Relaxed structures: AgCuIn2Se2Te2

One point defect at a time was put into AgCuIn2Se2Te2: Te vacancy; In-on-Te antisite; Se interstitial. The perfect cell has 32 atoms. Its lattice was held, and the atoms relaxed.

A neutral Te vacancy in AgCuIn2Se2Te2 (C2), 32-atom cell, relaxed in r2SCAN:
31
Lattice="-0.0188 0 -8.7732 8.6652 6.1356 4.3528 8.6652 -6.1356 4.3528" pbc="T T T"
Te 6.444 1.698 -4.558
Ag 4.213 -0.029 -4.491
Te 6.524 -4.429 -4.283
Ag 8.677 6.042 -4.297
Cu 6.438 -2.439 -2.723
Se 8.561 -1.439 -2.291
Cu 10.775 3.335 -2.284
In 10.837 -2.875 -2.235
Se 4.366 -1.447 -2.181
Se 13.076 -1.385 -2.189
In 6.468 3.246 -2.196
Se 8.69 4.684 -2.029
Te 10.763 1.733 -0.199
Ag 8.646 -0.056 0.04
In 4.337 0.032 0.021
Te 10.666 -4.439 0.106
In 12.964 0.003 0.059
Te 6.528 1.749 0.184
In 6.405 -3.315 1.861
Cu 10.906 -2.78 2.129
Se 8.67 -1.686 2.119
Se 4.27 -1.606 2.087
In 10.778 3.247 2.157
Cu 6.446 3.364 2.234
Se 8.523 4.663 2.199
Se 12.948 -1.363 2.31
Te 10.791 -4.399 4.185
In 8.715 -0.042 4.226
In 16.809 0.198 4.45
Te 11.045 1.652 4.487
Ag 13.944 0.651 4.584

A neutral Te vacancy in AgCuIn2Se2Te2 (C2), 32-atom cell, relaxed in PBEsol:
31
Lattice="-0.0282 0 -8.6715 8.5767 6.1101 4.3118 8.5767 -6.1101 4.3118" pbc="T T T"
Se 4.163 -1.575 -6.557
Te 6.361 1.672 -4.517
Ag 4.16 -0.009 -4.417
Te 6.474 -4.377 -4.25
Ag 8.574 6.059 -4.248
Cu 6.389 -2.432 -2.676
In 10.725 -2.864 -2.17
Se 4.338 -1.427 -2.175
Se 8.461 -1.413 -2.214
In 6.414 3.232 -2.175
Cu 10.66 3.327 -2.236
Se 8.63 4.67 -2.049
Te 10.634 1.724 -0.195
In 4.28 0.035 0.037
Ag 8.556 -0.043 0.064
In 12.847 0.016 0.079
Te 10.553 -4.438 0.152
Te 6.481 1.745 0.204
In 6.271 -3.349 1.748
Cu 10.783 -2.74 2.115
Se 8.582 -1.687 2.068
In 10.68 3.227 2.163
Cu 6.398 3.344 2.222
Se 8.429 4.64 2.226
Se 12.805 -1.348 2.337
Te 10.665 -4.357 4.132
In 8.647 -0.062 4.173
In 16.575 0.172 4.409
Ag 13.702 0.556 4.502
Te 10.979 1.631 4.484
Se 13.006 -1.377 6.503

A neutral In-on-Te antisite in AgCuIn2Se2Te2 (C2), 32-atom cell, relaxed in r2SCAN:
32
Lattice="-0.0188 0 -8.7732 8.6652 6.1356 4.3528 8.6652 -6.1356 4.3528" pbc="T T T"
Se 4.175 -1.359 -6.542
Te 6.428 1.6 -4.6
Ag 3.963 0.218 -4.381
Ag 8.651 6.081 -4.282
Te 6.553 -4.346 -4.226
Cu 6.439 -2.462 -2.509
Se 8.578 -1.355 -2.26
In 6.504 3.151 -2.307
Cu 10.953 3.264 -2.318
In 10.77 -2.904 -2.184
Se 4.356 -1.309 -2.19
Se 8.792 4.466 -2.202
Se 13.085 -1.518 -2.135
In 6.452 -3.995 -0.478
Te 10.823 1.759 -0.206
In 13.015 0.044 0.001
Te 10.308 -4.423 0.125
Ag 8.677 0.01 0.056
In 4.296 0.102 0.064
Te 6.53 1.767 0.137
In 6.487 -2.796 2.108
Cu 10.8 -2.808 2.105
Se 12.913 -1.555 2.091
In 10.881 3.235 2.175
Cu 6.52 3.292 2.24
Se 8.809 -1.419 2.269
Se 8.6 4.571 2.267
Te 10.754 -4.353 4.19
In 16.693 -0.314 4.331
Ag 13.699 -0.232 4.334
In 8.852 0.138 4.355
Te 11.278 1.634 4.469

A neutral In-on-Te antisite in AgCuIn2Se2Te2 (C2), 32-atom cell, relaxed in PBEsol:
32
Lattice="-0.0282 0 -8.6715 8.5767 6.1101 4.3118 8.5767 -6.1101 4.3118" pbc="T T T"
Se 4.131 -1.371 -6.456
Te 6.338 1.578 -4.558
Ag 3.916 0.217 -4.374
Ag 8.551 6.065 -4.196
Te 6.504 -4.324 -4.128
Cu 6.378 -2.395 -2.489
In 6.448 3.14 -2.277
Cu 10.835 3.264 -2.272
Se 4.319 -1.26 -2.212
Se 8.483 -1.329 -2.199
Se 8.724 4.467 -2.163
In 10.656 -2.903 -2.127
Se 12.972 -1.516 -2.107
In 6.3 -4 -0.542
Te 10.691 1.753 -0.207
In 12.884 0.049 0.028
Ag 8.585 0.023 0.064
In 4.258 0.109 0.065
Te 10.195 -4.441 0.156
Te 6.488 1.77 0.166
In 6.437 -2.858 2.065
Cu 10.691 -2.812 2.082
Se 12.761 -1.562 2.109
Se 8.738 -1.43 2.205
In 10.785 3.234 2.161
Cu 6.465 3.289 2.237
Se 8.502 4.562 2.313
Te 10.623 -4.338 4.143
In 16.443 -0.321 4.339
Ag 13.468 -0.227 4.305
In 8.779 0.127 4.293
Te 11.207 1.634 4.448

A neutral Se interstitial in AgCuIn2Se2Te2 (C2), 32-atom cell, relaxed in r2SCAN:
33
Lattice="-0.0188 0 -8.7732 8.6652 6.1356 4.3528 8.6652 -6.1356 4.3528" pbc="T T T"
Ag 3.714 -0.657 -4.661
Se 6.977 2.963 -4.612
Te 6.519 -4.341 -4.302
Te 6.149 0.651 -3.909
In 10.956 -2.942 -2.219
Cu 6.502 -2.818 -2.234
Se 8.67 -1.669 -2.188
Se 4.341 -1.617 -2.204
Cu 10.763 3.453 -2.148
In 6.504 3.617 -2.131
Se 8.841 4.897 -2.145
Te 6.454 -4.384 -0.212
In 4.381 0.12 -0.213
Te 10.727 1.793 -0.206
Ag 8.605 0.001 -0.141
In 12.957 0.119 -0.096
In 8.794 -5.851 -0.047
Te 6.55 1.878 0.109
Te 11.106 -4.359 0.16
Se 4.242 -1.61 1.78
Cu 6.39 3.654 1.942
Se 8.576 4.833 2.008
In 6.554 -2.857 2.106
Se 8.82 -1.497 2.077
Se 12.828 -1.299 2.118
Cu 10.89 -2.744 2.164
In 10.678 3.232 2.187
Te 10.818 -4.357 4.153
Ag 8.673 -6.111 4.299
Ag 12.814 0.234 4.262
In 8.724 -0.241 4.377
Te 10.618 1.807 4.573
Se 12.995 -1.271 6.448

A neutral Se interstitial in AgCuIn2Se2Te2 (C2), 32-atom cell, relaxed in PBEsol:
33
Lattice="-0.0282 0 -8.6715 8.5767 6.1101 4.3118 8.5767 -6.1101 4.3118" pbc="T T T"
Ag 3.677 -0.679 -4.665
Se 7 2.922 -4.569
In 8.589 -0.226 -4.32
Te 6.471 -4.326 -4.218
Te 2.445 1.737 -4.119
Te 6.023 0.655 -3.813
In 10.818 -2.935 -2.164
Cu 6.428 -2.794 -2.191
Se 4.327 -1.588 -2.228
Se 8.543 -1.644 -2.107
Cu 10.651 3.466 -2.084
In 6.421 3.594 -2.112
Se 8.75 4.883 -2.142
Te 6.351 -4.375 -0.214
In 4.338 0.155 -0.24
Te 10.596 1.789 -0.196
Ag 8.519 0.018 -0.111
In 12.822 0.124 -0.089
In 8.694 -5.822 -0.041
Te 6.506 1.876 0.128
Se 4.19 -1.624 1.711
Se 8.742 -1.47 2.041
Cu 6.312 3.609 1.96
Se 8.458 4.808 2.014
In 6.499 -2.85 2.096
Cu 10.761 -2.737 2.141
Se 12.662 -1.299 2.118
In 10.577 3.228 2.187
Te 10.668 -4.334 4.105
Ag 8.582 -6.093 4.25
Ag 12.67 0.212 4.225
Te 10.529 1.807 4.574
Se 12.875 -1.275 6.361
